Tetragonal TiIr2Ga from first principles

The starting structure is a calculated one from the Open Quantum Materials Database.

r2SCAN: meta-GGA DFT (our DFT code), gave the structure
HSE06: hybrid DFT (our DFT code), relaxed for itself

Computing times, on virtual CPUs of a shared AMD EPYC server
Method | k-points | One run
r2SCAN (our DFT code) | 13×13×13 | 49 s on 1 CPU
r2SCAN+SOC (our DFT code) | 13×13×13 | 73 s on 2 CPUs
MS0 (VASP) | 13×13×13 | not given
HSE06 (our DFT code) | 11×11×11 | 36 s on 8 CPUs
HSE12s (our DFT code) | 11×11×11 | 42 s on 8 CPUs
One run is the wall time to compute the 4-atom cell from scratch, at fixed geometry with those k-points, plus any analysis of its bands, orbitals and charges, which differs between methods.

The plasma energy is the unscreened one, from the bands' slopes on the Fermi surface, which was sampled on a fine grid of its own, and not on the k-mesh. It is not the plasmon's energy, which is shifted by transitions between bands. Among metals that have been measured, Drude fits to optical data mostly come within 10% of such values for simple and noble metals. They are up to about 40% lower for transition metals and their compounds, and lower still for strongly correlated ones. The mean over directions is a root mean square, and can be far from the value in any one direction: here the values in the basal plane and along c differ by a factor of up to 3.9. Spin-orbit coupling can matter with Ir: in tests on metals with 5d elements, it lowered the plasma energy by 5% typically and 17% at most. The resistivity is only the part that phonons cause in a perfect, ordered crystal, by the Boltzmann equation with harmonic phonons and no thermal expansion. In tests, half of 74 compounds measured 1.1 to 2 times r2SCAN's value, or 1.2 to 2.1 times PBEsol's, in part from their defects. A quarter measured more, carbides often several times as much, and a few about a third less than was computed. Spin-orbit coupling is left out, and can matter with Ir: in tests with Ta, W, Re, Ir and Pt, leaving it out put the resistivity 4 to 36% low. The mean over directions is the inverse of the mean conductivity, and is near a polycrystal's value. HSE06 tends to make a metal's bands too wide and its moments too large, so a GGA is often nearer to measurement.

Method | Formation energy (eV/atom) | Volume per atom (Å³) | Resistivity from phonons at 300 K (mean over directions), in μΩ cm | Drude plasma energy (mean over directions), in eV
r2SCAN | −0.875 | 14.31 | 16.2 | 5.22
HSE06 | −1.007 | 14.20 | n/a | n/a

It has no band gap in r2SCAN, and the states at the Fermi level are mainly Ir d and Ti d. It has none in HSE06 or HSE12s either.

At 0 K, r2SCAN finds no imaginary vibration in a supercell of 500 atoms.

{"space_group": "I4/mmm (No. 139)", "abc_angstrom": [4.077, 4.077, 6.885], "angles": [90, 90, 90], "sites": [["Ti", "2a", 0, 0, 0], ["Ga", "2b", 0, 0, 0.5], ["Ir", "4d", 0, 0.5, 0.25]]}